Crystal record: PdPt7Si4 (I-42m)

This crystal was derived from Pt2Si (I4/mmm) by replacing 12.5% of the Pt by Pd in an ordered pattern.

The geometry is from r2SCAN (500 eV cutoff) under symmetry constraints. Values from PBEsol and the machine-learned potential MACE-MPA-0 follow a separate relaxation.

Computing times, on virtual CPUs of a shared AMD EPYC server
Method | k-points | One run
r2SCAN | 6×6×6 | 93 s on 1 CPU
PBEsol | 6×6×6 | 56 s on 1 CPU
MACE-MPA-0 | n/a | under 1 s on 1 CPU
PBEsol+DMFT (w2dynamics) | 6×6×6 | not given
One run is the wall time to compute the 12-atom cell from scratch, at fixed geometry with those k-points, plus any analysis of its bands, orbitals and charges, which differs between methods. DMFT's k-points and times are for primitive cells, which can have fewer atoms, and one run covers its bands and all the iterations of its loop.

The density of states is a broadened average over interpolated bands, and can be 20% or more from the value at the Fermi level itself.

Property | r2SCAN | PBEsol | MACE-MPA-0
Formation energy (eV/atom) | −0.760 | −0.747 | −0.722
Volume per atom (Å³) | 15.42 | 15.26 | 15.61
Bulk modulus (GPa) | n/a | 225 | 185
Density of states within 0.4 eV of E_F (states/eV per atom) | 0.27 | 0.28 | n/a
Shear modulus (GPa) | n/a | 77 | 49
Debye temperature from elasticity (K) | n/a | 313 | 251

It has no band gap in r2SCAN, and the states at the Fermi level are mainly Pt d and Si p. Dynamical mean-field theory (PBEsol+DMFT in w2dynamics; U = 5.1 eV and J = 0.7 eV on Pd d) describes the paramagnet at 600 K. Such results depend on U and J. The paramagnet is a Fermi liquid. It has a mass enhancement of 1.0 and no large unscreened d moment.

At 0 K, r2SCAN finds no imaginary vibration at the zone centre. Its r2SCAN energy of mixing from Pt2Si and Pd2Si in the I4/mmm structure is −6 meV/atom.

The crystal is tetragonal (I-42m). Its primitive cell in POSCAR format:
PdPt7Si4
1.0
3.9433 -3.9433 0
-3.9433 -3.9433 0
3.9433 0 -5.9504
Si Pd Pt
4 1 7
Direct
0.0014 0.0017 0.0003
0.2517 0.2483 0.4997
0.4983 0.4986 0.0003
0.7486 0.7514 0.4997
0.875 0.625 0.75
0.125 0.875 0.25
0.375 0.125 0.75
0.625 0.375 0.25
0.375 0.625 0.75
0.6264 0.8736 0.2471
0.875 0.125 0.75
0.1236 0.3764 0.2529